Monoclinic Mo2ZrTiSi4 from first principles

This crystal was derived from Hf2ZrTiSi4 (Pm; itself made from TiSi by substitution) by replacing Hf by Mo.

Method
We optimised the atoms and lattice with plane-wave r2SCAN in VASP, keeping the symmetry. We then ran WC (GPAW) on the result. For comparison we relaxed it with PBEsol (VASP) and the machine-learned potential PET-OMAD-S.

Computing times, on virtual CPUs of a shared Intel Xeon server
Method | k-points | One run
r2SCAN (VASP) | 8×10×6 | not given
PBEsol (VASP) | 8×10×6 | not given
WC (GPAW) | 8×10×6 | 2.5 min on 6 CPUs
MS2 (VASP) | 8×10×6 | not given
PET-OMAD-S | n/a | under 1 s on 1 CPU
One run is the wall time to compute the 8-atom cell from scratch, at fixed geometry with those k-points, plus any analysis of its bands, orbitals and charges, which differs between methods.

The density of states is a broadened average over interpolated bands, and can be 20% or more from the value at the Fermi level itself.

Structure
The crystal is monoclinic (Pm). Its primitive cell in POSCAR format:
Mo2ZrTiSi4
1.0
4.9503 0 -0.0185
0 -3.8784 0
0.0928 0 -6.2714
Si Ti Zr Mo
4 1 1 2
Direct
0.8676 0.5 0.5566
0.1426 0 0.4684
0.3546 0 0.9428
0.6355 0.5 0.0302
0.8669 0 0.8262
0.6366 0 0.3226
0.3675 0.5 0.679
0.1286 0.5 0.1741

Properties
Formation energy (eV/atom): r2SCAN gives −0.493, PBEsol gives −0.567, PET-OMAD-S gives −0.626
Volume per atom (Å³): r2SCAN gives 15.05, PBEsol gives 14.83, PET-OMAD-S gives 14.72
Bulk modulus (GPa): PET-OMAD-S gives 176
Density of states at E_F (states/eV per atom): r2SCAN gives 0.66, PBEsol gives 0.70, WC gives 0.73

It has no band gap in r2SCAN, and the states at the Fermi level are mainly Mo d and Ti d.

Stability
At 0 K, PET-OMAD-S finds no imaginary vibration in a supercell of 64 atoms.